Relaxed structures: InAl3O6

In InAl3O6, every In atom was replaced by Sc, Ga or Y. Each began in the structure of InAl3O6, and the atoms and the lattice relaxed within its symmetry.

YAl3O6 (R3), held on the lattice of InAl3O6, relaxed in PBEsol (VASP):
{"group": "R3", "cell": {"a": 4.965, "c": 13.322}, "sites": [["Al", "3a", 0, 0, 0.1505], ["Al", "3a", 0, 0, 0.3549], ["Al", "3a", 0, 0, 0.8453], ["O", "9b", 0.0242, 0.3396, 0.4249], ["O", "9b", 0.0961, 0.7436, 0.9182], ["Y", "3a", 0, 0, 0.6199]]}
